Relaxed structures: LaSi2

In LaSi2, every Si atom was replaced by Ge, Sn or Pb. Each began in the structure of LaSi2, and the atoms and the lattice relaxed within its symmetry.

LaSi2 (I41/amd), relaxed in GAM (VASP) (doubtful: it relaxed to a cell whose proportions differ from the given one's by over 8%):
{"group": "I4_1/amd", "origin": 2, "cell": {"a": 4.118, "c": 13.938}, "sites": [["La", "4b", 0, 0.25, 0.375], ["Si", "8e", 0, 0.25, 0.7912]]}

LaSi2 (I41/amd), relaxed in r2SCAN+rVV10 (our DFT code):
{"group": "I4_1/amd", "origin": 2, "cell": {"a": 4.37, "c": 13.618}, "sites": [["La", "4b", 0, 0.25, 0.375], ["Si", "8e", 0, 0.25, 0.7893]]}

LaSi2 (I41/amd), relaxed in LDA (CP2K):
{"group": "I4_1/amd", "origin": 2, "cell": {"a": 4.289, "c": 13.591}, "sites": [["La", "4b", 0, 0.25, 0.375], ["Si", "8e", 0, 0.25, 0.7896]]}

LaGe2 (I41/amd), relaxed in r2SCAN+rVV10 (our DFT code):
{"group": "I4_1/amd", "origin": 2, "cell": {"a": 4.279, "c": 15.587}, "sites": [["Ge", "8e", 0, 0.25, 0.7932], ["La", "4b", 0, 0.25, 0.375]]}

LaGe2 (I41/amd), relaxed in LDA (CP2K):
{"group": "I4_1/amd", "origin": 2, "cell": {"a": 4.215, "c": 15.462}, "sites": [["Ge", "8e", 0, 0.25, 0.7933], ["La", "4b", 0, 0.25, 0.375]]}

LaSn2 (I41/amd), unstable to distortion according to a learned potential, relaxed in PBEsol (our DFT code):
{"group": "I4_1/amd", "origin": 2, "cell": {"a": 4.371, "c": 18.724}, "sites": [["La", "4b", 0, 0.25, 0.375], ["Sn", "8e", 0, 0.25, 0.7976]]}

LaSn2 (I41/amd), unstable to distortion according to a learned potential, relaxed in r2SCAN+rVV10 (our DFT code):
{"group": "I4_1/amd", "origin": 2, "cell": {"a": 4.422, "c": 18.718}, "sites": [["La", "4b", 0, 0.25, 0.375], ["Sn", "8e", 0, 0.25, 0.7972]]}

LaSn2 (I41/amd), unstable to distortion according to a learned potential, relaxed in HSE06 (our DFT code):
{"group": "I4_1/amd", "origin": 2, "cell": {"a": 4.427, "c": 18.816}, "sites": [["La", "4b", 0, 0.25, 0.375], ["Sn", "8e", 0, 0.25, 0.7974]]}

LaSn2 (I41/amd), unstable to distortion according to a learned potential, relaxed in LDA (CP2K):
{"group": "I4_1/amd", "origin": 2, "cell": {"a": 4.343, "c": 18.493}, "sites": [["La", "4b", 0, 0.25, 0.375], ["Sn", "8e", 0, 0.25, 0.7972]]}

LaPb2 (I41/amd), unstable to distortion according to a learned potential, relaxed in PBEsol (our DFT code):
{"group": "I4_1/amd", "origin": 2, "cell": {"a": 4.433, "c": 19.894}, "sites": [["La", "4b", 0, 0.25, 0.375], ["Pb", "8e", 0, 0.25, 0.7992]]}

LaPb2 (I41/amd), unstable to distortion according to a learned potential, relaxed in GAM (VASP):
{"group": "I4_1/amd", "origin": 2, "cell": {"a": 4.591, "c": 21.007}, "sites": [["La", "4b", 0, 0.25, 0.375], ["Pb", "8e", 0, 0.25, 0.7987]]}

LaPb2 (I41/amd), unstable to distortion according to a learned potential, relaxed in r2SCAN+rVV10 (our DFT code):
{"group": "I4_1/amd", "origin": 2, "cell": {"a": 4.47, "c": 19.908}, "sites": [["La", "4b", 0, 0.25, 0.375], ["Pb", "8e", 0, 0.25, 0.799]]}

LaPb2 (I41/amd), unstable to distortion according to a learned potential, relaxed in HSE06 (our DFT code):
{"group": "I4_1/amd", "origin": 2, "cell": {"a": 4.494, "c": 19.918}, "sites": [["La", "4b", 0, 0.25, 0.375], ["Pb", "8e", 0, 0.25, 0.7992]]}

LaPb2 (I41/amd), unstable to distortion according to a learned potential, relaxed in LDA (CP2K):
{"group": "I4_1/amd", "origin": 2, "cell": {"a": 4.402, "c": 19.289}, "sites": [["La", "4b", 0, 0.25, 0.375], ["Pb", "8e", 0, 0.25, 0.7985]]}

LaGe2 (I41/amd), held on the lattice of LaSi2, relaxed in r2SCAN+rVV10 (our DFT code):
{"group": "I4_1/amd", "origin": 2, "cell": {"a": 4.37, "c": 13.618}, "sites": [["Ge", "8e", 0, 0.25, 0.7887], ["La", "4b", 0, 0.25, 0.375]]}

LaGe2 (I41/amd), held on the lattice of LaSi2, relaxed in LDA (CP2K):
{"group": "I4_1/amd", "origin": 2, "cell": {"a": 4.289, "c": 13.593}, "sites": [["Ge", "8e", 0, 0.25, 0.7893], ["La", "4b", 0, 0.25, 0.375]]}
